Computed properties of PtVMoTe6 (Cm)

PtVMoTe6 was derived from PtVMoSe6 (Cm; itself made from PtSe2 by substitution) by replacing Se by Te.

How was it computed?
VASP relaxed the cell in r2SCAN+rVV10, with PBE PAW potentials (V_sv, Mo_sv, Te, Pt), a 500 eV cutoff, Gaussian smearing of 0.1 eV. That geometry also served for the hybrid HSE06 (VASP). A copy was also relaxed with rev-vdW-DF2 (VASP).

Computing times, on virtual CPUs of a shared Intel Xeon server
Method | k-points | One run
r2SCAN+rVV10 (VASP) | 9×9×4 | not given
rev-vdW-DF2 (VASP) | 9×9×4 | not given
MS2 (GPAW) | 9×9×4 | 7.8 min on 8 CPUs
OFR2 (VASP) | 9×9×4 | not given
HSE06 (VASP) | 10×10×4 | not given
PBEsol+DMFT (w2dynamics) | 10×10×4 | not given
One run is the wall time to compute the 9-atom cell from scratch, at fixed geometry with those k-points, plus any analysis of its bands, orbitals and charges, which differs between methods. HSE06 (VASP) takes its exact exchange from every second k-point along each axis. DMFT's k-points and times are for primitive cells, which can have fewer atoms, and one run covers its bands and all the iterations of its loop.

HSE06 tends to make a metal's bands too wide and its moments too large, so a GGA is often nearer to measurement. The density of states is a broadened average over interpolated bands, and can be 20% or more from the value at the Fermi level itself.

Where are the atoms?
data_PtVMoTe6
_symmetry_space_group_name_H-M 'Cm'
_symmetry_Int_Tables_number 8
_cell_length_a 14.159
_cell_length_b 3.688
_cell_length_c 9.102
_cell_angle_alpha 90
_cell_angle_beta 105.85
_cell_angle_gamma 90
loop_
_atom_site_label
_atom_site_fract_x
_atom_site_fract_y
_atom_site_fract_z
V1 0.3642 0 0.7111
Te1 0.3098 0 0.3952
Te2 0.0241 0 0.2762
Te3 0.9918 0 0.6727
Te4 0.7142 0 0.6408
Te5 0.6233 0 0.0277
Te6 0.3361 0 0.9867
Mo1 0.9693 0 0.9556
Pt1 0.6672 0 0.3339

What does the calculation predict?
Property | r2SCAN+rVV10 | HSE06 | rev-vdW-DF2
Formation energy (eV/atom) | −0.351 | n/a | −0.298
Volume per atom (Å³) | 25.40 | n/a | 25.00
Density of states at E_F (states/eV per atom) | 0.32 | 0.24 | 0.36

It has no band gap in r2SCAN+rVV10, and the states at the Fermi level are mainly Te p and V d. It has none in HSE06 either. Dynamical mean-field theory (PBEsol+DMFT in w2dynamics; U = 3.2 eV and J = 0.53 eV on Mo d; U = 4.9 eV and J = 0.64 eV on V d; a static U of 2 eV on Te p) describes the paramagnet at 600 K. Such results depend on U and J, and some true Mott insulators stay metals. The paramagnet is a Fermi liquid. It has a mass enhancement of 1.2 and no large unscreened d moment.